Relaxed structures: SnSi2O6

A uniaxial stress strained SnSi2O6 along [010]. Positive strain is tensile. Indices refer to the conventional cell of the ordered crystal (C222). The atoms and the rest of the lattice relaxed, so that the only stress is the imposed one.

SnSi2O6 (C222), -2.4% uniaxial strain along [010], relaxed in PBEsol (VASP):
{"group": "C222", "cell": {"a": 5.228, "b": 9.324, "c": 5.949}, "sites": [["O", "4g", 0, 0.2325, 0], ["O", "8l", 0.2319, 0.3926, 0.6873], ["Si", "4k", 0.25, 0.25, 0.8428], ["Sn", "2c", 0, 0.5, 0.5]]}

SnSi2O6 (C222), -1.2% uniaxial strain along [010], relaxed in PBEsol (VASP):
{"group": "C222", "cell": {"a": 5.222, "b": 9.439, "c": 5.912}, "sites": [["O", "4g", 0, 0.2322, 0], ["O", "8l", 0.2308, 0.3912, 0.6859], ["Si", "4k", 0.25, 0.25, 0.8416], ["Sn", "2c", 0, 0.5, 0.5]]}

SnSi2O6 (C222), +1.2% uniaxial strain along [010], relaxed in PBEsol (VASP):
{"group": "C222", "cell": {"a": 5.211, "b": 9.668, "c": 5.834}, "sites": [["O", "4g", 0, 0.2316, 0], ["O", "8l", 0.2289, 0.3886, 0.6828], ["Si", "4k", 0.25, 0.25, 0.839], ["Sn", "2c", 0, 0.5, 0.5]]}

SnSi2O6 (C222), +2.4% uniaxial strain along [010], relaxed in PBEsol (VASP):
{"group": "C222", "cell": {"a": 5.205, "b": 9.783, "c": 5.793}, "sites": [["O", "4g", 0, 0.2314, 0], ["O", "8l", 0.228, 0.3873, 0.6811], ["Si", "4k", 0.25, 0.25, 0.8377], ["Sn", "2c", 0, 0.5, 0.5]]}

SnSi2O6 (C222), +2.4% uniaxial strain along [010], other dimensions held, relaxed in PBEsol (VASP):
{"group": "C222", "cell": {"a": 5.217, "b": 9.783, "c": 5.874}, "sites": [["O", "4g", 0, 0.2296, 0], ["O", "8l", 0.223, 0.3869, 0.6837], ["Si", "4k", 0.25, 0.25, 0.8395], ["Sn", "2c", 0, 0.5, 0.5]]}
